Relaxed structures: Mo2V2S7Se

In Mo2V2S7Se, one S atom in 14 (site 1 of 7) was replaced by P, Br or Sb. All runs used one cell of 24 atoms, in which the atoms and the lattice relaxed.

Mo2V2S7Se (P1), relaxed in r2SCAN+D3(BJ)-ATM:
24
Lattice="0.0006 -6.3771 0.0001 -1.1239 -3.1886 5.4226 -11.4081 1.5955 -5.1756" pbc="T T T"
S -10.018 -3.188 -3.988
S -10.018 0.001 -3.988
Mo -8.721 -4.782 -2.764
Mo -8.722 -1.593 -2.764
S -4.315 -4.783 -1.794
S -4.315 -1.594 -1.794
Se -10.729 -4.782 -1.242
Se -10.729 -1.593 -1.242
S -7.707 -4.782 -0.604
S -7.708 -1.593 -0.604
V -9.292 -6.376 -0.014
V -9.292 -3.188 -0.014
V -3.208 -4.783 0.303
V -3.208 -1.594 0.303
S -4.838 -6.377 0.849
S -4.839 -3.189 0.849
S -1.931 -6.377 1.454
S -1.931 -3.188 1.454
S -8.167 -6.376 2.056
S -8.167 -3.187 2.056
Mo -3.768 -6.377 2.986
Mo -3.768 -3.188 2.986
S -2.493 -7.971 4.24
S -2.493 -4.783 4.24

P substituting for S (site 1 of 7) in Mo2V2S7Se (P1), 1 in 14, relaxed in r2SCAN+D3(BJ):
24
Lattice="0.0007 -6.4104 0.0002 -1.1345 -3.2052 5.4503 -11.208 1.6038 -5.1385" pbc="T T T"
S -9.903 -3.22 -3.947
S -9.904 0.015 -3.947
Mo -8.543 -1.603 -2.847
Mo -8.568 -4.808 -2.717
S -4.241 -4.806 -1.793
S -4.241 -1.602 -1.789
Se -10.616 -4.808 -1.212
Se -10.452 -1.603 -1.157
S -7.511 -4.807 -0.55
P -7.893 -1.602 -0.603
V -9.17 -6.274 0.116
V -9.171 -3.342 0.115
V -3.144 -4.806 0.307
V -3.132 -1.602 0.311
S -4.771 -6.416 0.861
S -4.772 -3.197 0.859
S -1.881 -6.407 1.465
S -1.877 -3.206 1.471
S -8.002 -6.43 2.13
S -8.002 -3.185 2.13
Mo -3.708 -6.409 3.01
Mo -3.713 -3.204 3.008
S -2.445 -8.016 4.265
S -2.441 -4.802 4.261

P substituting for S (site 1 of 7) in Mo2V2S7Se (P1), 1 in 14, relaxed in rVV10:
24
Lattice="0.0005 -6.5048 0.0001 -1.1575 -3.2524 5.5263 -11.3198 1.627 -5.1863" pbc="T T T"
S -10.007 -3.267 -3.985
S -10.007 0.013 -3.985
Mo -8.63 -1.627 -2.862
Mo -8.655 -4.879 -2.737
S -4.291 -4.876 -1.816
S -4.291 -1.626 -1.811
Se -10.742 -4.88 -1.213
Se -10.591 -1.627 -1.163
P -7.954 -1.627 -0.589
S -7.59 -4.879 -0.538
V -9.267 -6.374 0.135
V -9.268 -3.385 0.135
V -3.179 -4.876 0.314
V -3.165 -1.625 0.318
S -4.831 -6.511 0.876
S -4.832 -3.244 0.874
S -1.9 -6.501 1.493
S -1.895 -3.253 1.5
S -8.085 -6.525 2.182
S -8.086 -3.234 2.182
Mo -3.755 -6.503 3.059
Mo -3.76 -3.251 3.056
S -2.473 -8.134 4.331
S -2.468 -4.872 4.327

P substituting for S (site 1 of 7) in Mo2V2S7Se (P1), 1 in 14, relaxed in r2SCAN+D3(BJ)-ATM:
24
Lattice="0.0009 -6.4232 0.0002 -1.1369 -3.2116 5.4617 -11.3161 1.6073 -5.1666" pbc="T T T"
S -9.983 -3.226 -3.97
S -9.984 0.016 -3.971
Mo -8.623 -1.605 -2.874
Mo -8.647 -4.817 -2.738
S -4.268 -4.816 -1.799
S -4.267 -1.606 -1.795
Se -10.699 -4.817 -1.229
Se -10.526 -1.605 -1.173
S -7.59 -4.816 -0.567
P -7.995 -1.605 -0.624
V -9.252 -6.28 0.102
V -9.253 -3.353 0.102
V -3.172 -4.816 0.306
V -3.162 -1.606 0.31
S -4.799 -6.428 0.862
S -4.8 -3.206 0.86
S -1.91 -6.42 1.466
S -1.906 -3.213 1.471
S -8.082 -6.442 2.118
S -8.083 -3.191 2.118
Mo -3.737 -6.423 3.015
Mo -3.742 -3.211 3.012
S -2.474 -8.032 4.271
S -2.471 -4.813 4.268

P substituting for S (site 1 of 7) in Mo2V2S7Se (P1), 1 in 14, relaxed in HSE06+D3(BJ):
24
Lattice="0.0036 -6.271 0.0006 -1.1063 -3.1353 5.3313 -10.8287 1.5745 -5.0019" pbc="T T T"
S -9.617 -3.141 -3.854
S -9.619 0.019 -3.856
Mo -8.259 -1.56 -2.753
Mo -8.279 -4.696 -2.647
S -4.143 -4.715 -1.745
S -4.144 -1.558 -1.739
Se -10.305 -4.697 -1.172
Se -10.172 -1.561 -1.124
S -7.223 -4.697 -0.517
P -7.536 -1.559 -0.546
V -8.865 -6.146 0.126
V -8.866 -3.245 0.124
V -3.04 -4.652 0.317
V -3.023 -1.62 0.323
S -4.639 -6.284 0.84
S -4.694 -3.125 0.825
S -1.793 -6.268 1.436
S -1.732 -3.138 1.455
S -7.696 -6.284 2.103
S -7.698 -3.107 2.102
Mo -3.589 -3.135 2.917
Mo -3.597 -6.271 2.973
S -2.326 -7.855 4.189
S -2.322 -4.686 4.182

Br substituting for S (site 1 of 7) in Mo2V2S7Se (P1), 1 in 14, relaxed in r2SCAN+D3(BJ):
24
Lattice="0 -6.376 0 -1.1317 -3.188 5.4296 -11.3915 1.5941 -5.1636" pbc="T T T"
S -10.063 -3.181 -3.993
S -10.063 -0.007 -3.993
Mo -8.777 -4.782 -2.752
Mo -8.749 -1.594 -2.807
S -4.285 -4.782 -1.787
S -4.278 -1.594 -1.791
Se -10.791 -4.782 -1.229
Se -10.695 -1.594 -1.216
S -7.729 -4.782 -0.604
Br -7.512 -1.594 -0.568
V -9.345 -6.318 0.011
V -9.345 -3.246 0.011
V -3.177 -4.781 0.309
V -3.182 -1.595 0.31
S -4.805 -6.372 0.862
S -4.807 -3.193 0.862
S -1.907 -6.377 1.466
S -1.905 -3.187 1.467
S -8.217 -6.384 2.059
S -8.217 -3.179 2.059
Mo -3.742 -6.378 3.002
Mo -3.743 -3.186 3.001
S -2.469 -7.971 4.257
S -2.472 -4.781 4.257

Br substituting for S (site 1 of 7) in Mo2V2S7Se (P1), 1 in 14, relaxed in rVV10:
24
Lattice="0.0003 -6.4727 0 -1.1512 -3.2363 5.5095 -11.4949 1.6187 -5.2199" pbc="T T T"
S -10.163 -3.229 -4.038
S -10.163 -0.007 -4.038
Mo -8.855 -4.854 -2.784
Mo -8.826 -1.618 -2.838
S -4.335 -4.854 -1.809
S -4.328 -1.618 -1.814
Se -10.907 -4.854 -1.238
Se -10.809 -1.618 -1.224
S -7.798 -4.854 -0.599
Br -7.567 -1.618 -0.559
V -9.433 -6.415 0.031
V -9.433 -3.293 0.031
V -3.21 -4.854 0.316
V -3.215 -1.619 0.317
S -4.862 -6.468 0.881
S -4.863 -3.241 0.88
S -1.923 -6.473 1.495
S -1.922 -3.235 1.496
S -8.287 -6.48 2.106
S -8.287 -3.228 2.106
Mo -3.786 -6.475 3.054
Mo -3.787 -3.234 3.052
S -2.494 -8.092 4.325
S -2.497 -4.853 4.325

Br substituting for S (site 1 of 7) in Mo2V2S7Se (P1), 1 in 14, relaxed in r2SCAN+D3(BJ)-ATM:
24
Lattice="0 -6.3874 0 -1.134 -3.1937 5.4383 -11.5023 1.5968 -5.1901" pbc="T T T"
S -10.147 -3.186 -4.013
S -10.147 -0.008 -4.013
Mo -8.862 -4.791 -2.772
Mo -8.833 -1.597 -2.824
S -4.311 -4.791 -1.794
S -4.305 -1.597 -1.797
Se -10.876 -4.79 -1.244
Se -10.779 -1.597 -1.232
S -7.817 -4.791 -0.62
Br -7.592 -1.597 -0.583
V -9.431 -6.33 -0.003
V -9.431 -3.251 -0.003
V -3.205 -4.79 0.306
V -3.209 -1.598 0.307
S -4.834 -6.384 0.86
S -4.835 -3.198 0.859
S -1.935 -6.388 1.464
S -1.934 -3.193 1.465
S -8.305 -6.396 2.048
S -8.305 -3.185 2.048
Mo -3.771 -6.39 3.003
Mo -3.771 -3.192 3.002
S -2.499 -7.985 4.259
S -2.501 -4.789 4.259

Sb substituting for S (site 1 of 7) in Mo2V2S7Se (P1), 1 in 14, relaxed in r2SCAN+D3(BJ):
24
Lattice="-0.0001 -6.3358 -0.0001 -1.1632 -3.1678 5.3826 -11.5031 1.5837 -5.0769" pbc="T T T"
S -10.178 -3.142 -3.909
S -10.178 -0.026 -3.91
Mo -8.883 -4.752 -2.716
Mo -8.881 -1.584 -2.638
S -4.314 -4.752 -1.798
S -4.305 -1.585 -1.786
Se -10.927 -4.751 -1.178
Se -10.92 -1.584 -1.198
S -7.874 -4.752 -0.549
Sb -7.222 -1.585 -0.376
V -9.532 -6.368 0.026
V -9.531 -3.135 0.026
V -3.204 -4.752 0.281
V -3.195 -1.584 0.288
S -4.83 -6.341 0.823
S -4.831 -3.164 0.823
S -1.934 -6.334 1.455
S -1.935 -3.17 1.456
S -8.352 -6.358 2.088
S -8.352 -3.146 2.089
Mo -3.795 -6.342 2.966
Mo -3.796 -3.162 2.966
S -2.513 -7.921 4.218
S -2.516 -4.751 4.219

Sb substituting for S (site 1 of 7) in Mo2V2S7Se (P1), 1 in 14, relaxed in rVV10:
24
Lattice="-0.0001 -6.4356 -0.0001 -1.1826 -3.2177 5.4638 -11.6866 1.6087 -5.1517" pbc="T T T"
S -10.353 -3.193 -3.977
S -10.352 -0.024 -3.978
Mo -9.038 -4.827 -2.763
Mo -9.041 -1.609 -2.691
S -4.369 -4.827 -1.817
S -4.358 -1.609 -1.809
Se -11.123 -4.826 -1.208
Se -11.112 -1.609 -1.225
S -8.02 -4.827 -0.567
Sb -7.334 -1.608 -0.395
V -9.696 -6.464 0.02
V -9.694 -3.189 0.02
V -3.24 -4.827 0.293
V -3.234 -1.609 0.301
S -4.891 -6.436 0.848
S -4.891 -3.217 0.847
S -1.955 -6.434 1.488
S -1.955 -3.22 1.489
S -8.503 -6.457 2.119
S -8.502 -3.196 2.119
Mo -3.842 -6.442 3.023
Mo -3.843 -3.211 3.022
S -2.54 -8.046 4.292
S -2.545 -4.826 4.292

Sb substituting for S (site 1 of 7) in Mo2V2S7Se (P1), 1 in 14, relaxed in r2SCAN+D3(BJ)-ATM:
24
Lattice="-0.0006 -6.3453 -0.0002 -1.1623 -3.1726 5.3907 -11.6384 1.5851 -5.1162" pbc="T T T"
S -10.282 -3.147 -3.938
S -10.281 -0.027 -3.938
Mo -8.987 -4.76 -2.744
Mo -8.986 -1.587 -2.665
S -4.344 -4.759 -1.808
S -4.337 -1.587 -1.798
Se -11.033 -4.759 -1.204
Se -11.026 -1.587 -1.222
S -7.978 -4.76 -0.577
Sb -7.321 -1.588 -0.401
V -9.636 -6.378 0.001
V -9.635 -3.14 0.001
V -3.235 -4.759 0.277
V -3.231 -1.587 0.282
S -4.864 -6.348 0.819
S -4.864 -3.17 0.818
S -1.965 -6.345 1.448
S -1.965 -3.175 1.449
S -8.456 -6.369 2.067
S -8.455 -3.151 2.067
Mo -3.824 -6.351 2.962
Mo -3.825 -3.168 2.962
S -2.542 -7.933 4.215
S -2.546 -4.759 4.217

Sb substituting for S (site 1 of 7) in Mo2V2S7Se (P1), 1 in 14, relaxed in HSE06+D3(BJ):
24
Lattice="0.0024 -6.1896 0.0006 -1.1426 -3.0949 5.2631 -11.0626 1.5522 -4.9101" pbc="T T T"
S -9.841 -3.062 -3.785
S -9.842 -0.024 -3.786
Mo -8.541 -4.638 -2.602
Mo -8.544 -1.542 -2.523
S -4.216 -4.643 -1.757
S -4.204 -1.548 -1.737
Se -10.582 -4.637 -1.105
Se -10.584 -1.543 -1.129
S -7.505 -4.637 -0.472
Sb -6.839 -1.542 -0.304
V -9.184 -6.217 0.074
V -9.185 -3.057 0.074
V -3.093 -4.639 0.271
V -3.075 -1.55 0.285
S -4.701 -6.2 0.798
S -4.707 -3.086 0.796
S -1.823 -6.184 1.434
S -1.823 -3.1 1.433
S -7.996 -6.209 2.088
S -7.997 -3.065 2.089
Mo -3.681 -6.199 2.911
Mo -3.683 -3.086 2.907
S -2.392 -7.738 4.142
S -2.396 -4.64 4.143
